Relaxed structures: ZnS

A uniaxial stress strained ZnS along [11-20]. Positive strain is tensile. The atoms and the rest of the lattice relaxed, so that the only stress is the imposed one.

ZnS (P63mc), -1.2% uniaxial strain along [11-20], relaxed in PBEsol (VASP):
{"group": "Cmc2_1", "cell": {"a": 3.738, "b": 6.585, "c": 6.225}, "sites": [["S", "4a", 0, 0.3355, 0.126], ["Zn", "4a", 0, 0.3335, 0.499]]}

ZnS (P63mc), -2.4% uniaxial strain along [11-20], relaxed in PBEsol (VASP):
{"group": "Cmc2_1", "cell": {"a": 3.693, "b": 6.616, "c": 6.239}, "sites": [["S", "4a", 0, 0.3377, 0.1266], ["Zn", "4a", 0, 0.3336, 0.4984]]}

ZnS (P63mc), -3.6% uniaxial strain along [11-20], relaxed in PBEsol (VASP):
{"group": "Cmc2_1", "cell": {"a": 3.647, "b": 6.648, "c": 6.252}, "sites": [["S", "4a", 0, 0.3398, 0.1272], ["Zn", "4a", 0, 0.3338, 0.4978]]}

ZnS (P63mc), -3.6% uniaxial strain along [11-20], other dimensions held, relaxed in PBEsol (VASP):
{"group": "Cmc2_1", "cell": {"a": 3.647, "b": 6.553, "c": 6.211}, "sites": [["S", "4a", 0, 0.3384, 0.1274], ["Zn", "4a", 0, 0.3334, 0.4976]]}
